Relaxed structures: Al2Cu

The outermost plane of Al on both faces of a (110) film of Al2Cu was replaced by Ru, In or Sn. The film has 12 atoms in its cell. They relaxed, at the in-plane lattice that an earlier step gave it.

A (110) film of Al2Cu, about 8 Å thick, relaxed in PBE (VASP):
12
Lattice="4.0913 0 0 0 5.786 0 0 0 19.1442" pbc="T T F"
Cu 2.046 0 6.445
Al 0 1.493 6.452
Al 0 4.293 6.452
Al 2.046 1.442 8.501
Al 2.046 4.344 8.501
Cu 0 2.893 8.578
Cu 2.046 0 10.566
Al 0 1.451 10.643
Al 0 4.335 10.643
Al 2.046 1.4 12.692
Cu 0 2.893 12.699
Al 2.046 4.386 12.692

A (110) film of Al2Cu, about 8 Å thick, with Ru for the outermost Al, relaxed in PBE (VASP):
12
Lattice="4.0913 0 0 0 5.786 0 0 0 19.2547" pbc="T T F"
Cu 2.046 0 6.216
Ru 0 1.692 6.751
Ru 0 4.094 6.751
Al 2.046 1.402 8.224
Al 2.046 4.384 8.224
Cu 0 2.893 8.996
Cu 2.046 0 10.259
Al 0 1.491 11.03
Al 0 4.295 11.03
Ru 2.046 1.201 12.504
Ru 2.046 4.585 12.504
Cu 0 2.893 13.039

A (110) film of Al2Cu, about 8 Å thick, with In for the outermost Al, relaxed in PBE (VASP):
12
Lattice="4.0913 0 0 0 5.786 0 0 0 19.2547" pbc="T T F"
In 0 1.52 6.167
In 0 4.266 6.167
Cu 2.046 0 6.594
Al 2.046 1.47 8.587
Al 2.046 4.316 8.587
Cu 0 2.893 8.656
Cu 2.046 0 10.599
Al 0 1.423 10.668
Al 0 4.363 10.668
Cu 0 2.893 12.66
In 2.046 1.373 13.088
In 2.046 4.413 13.088

A (110) film of Al2Cu, about 8 Å thick, with Sn for the outermost Al, relaxed in PBE (VASP):
12
Lattice="4.0913 0 0 0 5.786 0 0 0 19.2547" pbc="T T F"
Sn 0 1.507 6.269
Sn 0 4.279 6.269
Cu 2.046 0 6.572
Al 2.046 1.472 8.604
Al 2.046 4.314 8.604
Cu 0 2.893 8.663
Cu 2.046 0 10.592
Al 0 1.421 10.651
Al 0 4.365 10.651
Cu 0 2.893 12.683
Sn 2.046 1.386 12.986
Sn 2.046 4.4 12.986
